Relaxed structures: InGaO2

In a sheet of InGaO2, a fraction x of the In atoms was replaced by Na. Every composition used one cell of 12 atoms with 3 of these sites, and the atoms and the in-plane lattice relaxed.

A sheet of InGaO2, relaxed in PBE (VASP):
12
Lattice="-4.8339 2.7908 0 0 -5.5817 0 0 0 16.8413" pbc="T T F"
O -3.223 -1.861 6.492
O 0 -1.861 6.492
O -1.611 0.93 6.492
Ga -1.611 -2.791 7.079
Ga -3.223 0 7.079
Ga 0 0 7.079
O -1.611 -2.791 8.912
O -3.223 0 8.912
O 0 0 8.912
In -3.223 -1.861 10.346
In 0 -1.861 10.346
In -1.611 0.93 10.346

A sheet of NaIn2Ga3O6, relaxed in PBE (VASP):
12
Lattice="-4.8579 2.8047 0 0 -5.6095 0 0 0 16.8846" pbc="T T F"
O -3.239 -1.87 6.601
O 0 -1.87 6.552
O -1.619 0.935 6.552
Ga -1.61 -2.81 7.145
Ga -3.239 0.011 7.145
Ga -0.01 -0.006 7.145
O -1.552 -2.844 8.976
O -0.067 -0.039 8.976
O -3.239 0.078 8.976
Na -3.239 -1.87 10.136
In 0 -1.87 10.281
In -1.619 0.935 10.281

A sheet of Na2InGa3O6, relaxed in PBE (VASP):
12
Lattice="-4.8709 2.8122 0 0 -5.6245 0 0 0 16.9109" pbc="T T F"
O -3.247 -1.875 6.633
O 0 -1.875 6.633
O -1.624 0.937 6.572
Ga -1.624 -2.826 7.212
Ga -3.235 0.007 7.212
Ga -0.012 0.007 7.212
O -1.624 -2.886 9.017
O -3.183 0.037 9.017
O -0.064 0.037 9.017
Na -3.247 -1.875 10.091
Na 0 -1.875 10.091
In -1.624 0.937 10.2

A sheet of NaGaO2, relaxed in PBE (VASP):
12
Lattice="-5.0136 2.8946 0 0 -5.7892 0 0 0 16.9371" pbc="T T F"
O -3.342 -1.93 6.733
O 0 -1.93 6.733
O -1.671 0.965 6.733
Ga -1.671 -2.895 7.304
Ga -3.342 0 7.304
Ga 0 0 7.304
O -1.671 -2.895 9.096
O -3.342 0 9.096
O 0 0 9.096
Na -3.342 -1.93 9.883
Na 0 -1.93 9.883
Na -1.671 0.965 9.883
